Crystal record: MoReS3Te (Pm)

The starting structure is that of MoS2 (R3m), with 1/4 of the S replaced by Te and 1/2 of the Mo replaced by Re in one ordered arrangement.

How was it computed?
r2SCAN+D3(BJ): meta-GGA DFT (our DFT code), gave the structure
HSE06+D3(BJ): hybrid DFT (our DFT code), at the r2SCAN+D3(BJ) geometry
rVV10: plane-wave DFT (our DFT code), relaxed for itself

Computing times, on virtual CPUs of a shared AMD EPYC server
Method | k-points | One run
r2SCAN+D3(BJ) (our DFT code) | 6×10×5 | 95 s on 1 CPU
r2SCAN+D3(BJ) (GPAW) | 6×10×5 | not given
rVV10 (our DFT code) | 6×10×5 | 59 s on 1 CPU
r2SCAN (our DFT code) | 6×10×5 | 60 s on 1 CPU
HSE06+D3(BJ) (our DFT code) | 6×10×5 | 3.3 min on 4 CPUs
HISS (our DFT code) | 6×10×5 | 1.7 min on 4 CPUs
One run is the wall time to compute the 6-atom cell from scratch, at fixed geometry with those k-points, plus any analysis of its bands, orbitals and charges, which differs between methods.

The formation energy's elemental references include the S8 molecule. HSE06+D3(BJ) tends to make a metal's bands too wide and its moments too large, so a GGA is often nearer to measurement. The density of states is a broadened average over interpolated bands, and can be 20% or more from the value at the Fermi level itself.

Where are the atoms?
data_MoReS3Te
_symmetry_space_group_name_H-M 'Pm'
_symmetry_Int_Tables_number 6
_cell_length_a 5.593
_cell_length_b 3.219
_cell_length_c 6.741
_cell_angle_alpha 90
_cell_angle_beta 104.23
_cell_angle_gamma 90
loop_
_atom_site_label
_atom_site_fract_x
_atom_site_fract_y
_atom_site_fract_z
S1 0.6055 0 0.7693
S2 0.0834 0.5 0.7457
S3 0.2317 0.5 0.2322
Mo1 0.4745 0.5 0.9865
Te1 0.7554 0 0.2817
Re1 0.0175 0 0.9887

What does the calculation predict?
Formation energy (eV/atom): r2SCAN+D3(BJ) gives −0.553, rVV10 gives −0.471
Volume per atom (Å³): r2SCAN+D3(BJ) gives 19.61, rVV10 gives 20.40
Bulk modulus (GPa): rVV10 gives 47
Density of states at E_F (states/eV per atom): r2SCAN+D3(BJ) gives 0.59, HSE06+D3(BJ) gives 0.45, rVV10 gives 0.64
Shear modulus (GPa): rVV10 gives 23
Highest phonon at Γ (cm⁻¹): rVV10 gives 375

It has no band gap in r2SCAN+D3(BJ), and the states at the Fermi level are mainly Re d and Mo d. It has none in HSE06+D3(BJ) or HISS either.

What is known of its stability?
At 0 K, rVV10 finds no imaginary vibration at the zone centre.